Relaxed structures: YAl3

In YAl3, every Y atom was replaced by La, Dy or Lu. Each began in the structure of YAl3, and the atoms and the lattice relaxed within its symmetry.

LaAl3 (P63/mmc), relaxed in PBEsol (VASP):
{"group": "P6_3/mmc", "cell": {"a": 6.599, "c": 4.599}, "sites": [["Al", "6h", 0.1394, 0.2787, 0.25], ["La", "2d", "1/3", "2/3", 0.75]]}
